Computed properties of TaNb2TiC4 (P4mm)

TaNb2TiC4 was modelled from HfNb2TiC4 (P4mm; itself made from TiC by substitution) by replacing Hf by Ta.

Method
The DFT code relaxed the cell in PBEsol, with the DFT code's soft PAW datasets, plane waves to 420 eV, Gaussian smearing of 0.1 eV. A copy was also relaxed with the machine-learned potential SevenNet-l3i5 and r2SCAN.

Computing times, on virtual CPUs of a shared Intel Xeon (Granite Rapids) server
Method | k-points | One run
PBEsol | 12×12×4 | 80 s on 1 CPU
r2SCAN | 12×12×4 | 3.2 min on 1 CPU
SevenNet-l3i5 | n/a | under 1 s on 1 CPU
One run is the wall time to compute the 8-atom cell from scratch, at fixed geometry with those k-points, plus any analysis of its bands, orbitals and charges, which differs between methods.

The formation energy's elemental references include diamond-cubic C. The resistivity is only the part that phonons cause in a perfect, ordered crystal, by the Boltzmann equation with harmonic phonons and no thermal expansion. In tests, half of 39 compounds measured 1.2 to 2 times PBEsol's, in part from their defects. A third measured more, carbides often several times as much, and a few somewhat less. Spin-orbit coupling is left out, and can matter with Ta: in tests with Ta, W, Re, Ir and Pt, leaving it out put the resistivity 4 to 36% low. The mean over directions is the inverse of the mean conductivity, and is near a polycrystal's value.

Structure
The crystal is tetragonal (P4mm). Its primitive cell in fractional coordinates:
a, b, c = 3.12, 3.12, 8.83 Å; α, β, γ = 90°, 90°, 90°
C 0 0 0.2486
C 0.5 0.5 0.5048
C 0 0 0.751
C 0.5 0.5 0.9958
Ti 0.5 0.5 0.7487
Nb 0.5 0.5 0.2521
Nb 0 0 0.5048
Ta 0 0 0.9944

Stability
At 0 K, PBEsol finds no imaginary vibration in a supercell of 144 atoms.

Properties
Property | Method and value
Formation energy (eV/atom) | PBEsol gives −0.748, SevenNet-l3i5 gives −0.669, r2SCAN gives −0.824
Volume per atom (Å³) | PBEsol gives 10.75, SevenNet-l3i5 gives 11.11, r2SCAN gives 10.96
Resistivity from phonons at 300 K (mean over directions), in μΩ cm | PBEsol gives 19.9
Bulk modulus (GPa) | PBEsol gives 314, SevenNet-l3i5 gives 289, r2SCAN gives 306

It has no band gap in PBEsol.